Relaxed structures: CsLiCu2Br4

In CsLiCu2Br4, a fraction x of the Cu atoms was replaced by Ag. Every composition used one cell of 8 atoms with 2 of these sites, and the atoms and the lattice relaxed.

CsLiCu2Br4 (I222), relaxed in BLYP (SIESTA):
{"group": "I222", "cell": {"a": 6.81, "b": 8.637, "c": 9.366}, "sites": [["Br", "8k", 0.2295, 0.1622, 0.3366], ["Cs", "2a", 0, 0, 0], ["Cu", "4j", 0, 0.5, 0.1382], ["Li", "2c", 0, 0, 0.5]]}

CsLiCuAgBr4 (C2), relaxed in BLYP (SIESTA):
{"group": "C2", "cell": {"a": 10.822, "b": 9.326, "c": 7.022, "beta": 128.14}, "sites": [["Ag", "2b", 0, 0.6414, 0.5], ["Br", "4c", 0.1614, 0.3397, 0.387], ["Br", "4c", 0.1772, 0.6666, 0.9657], ["Cs", "2a", 0, 0.9982, 0], ["Cu", "2b", 0, 0.3453, 0.5], ["Li", "2a", 0, 0.5026, 0]]}

CsLiAg2Br4 (I222), relaxed in BLYP (SIESTA):
{"group": "I222", "cell": {"a": 7.252, "b": 8.309, "c": 9.221}, "sites": [["Ag", "4j", 0, 0.5, 0.1619], ["Br", "8k", 0.2077, 0.179, 0.3382], ["Cs", "2a", 0, 0, 0], ["Li", "2c", 0, 0, 0.5]]}
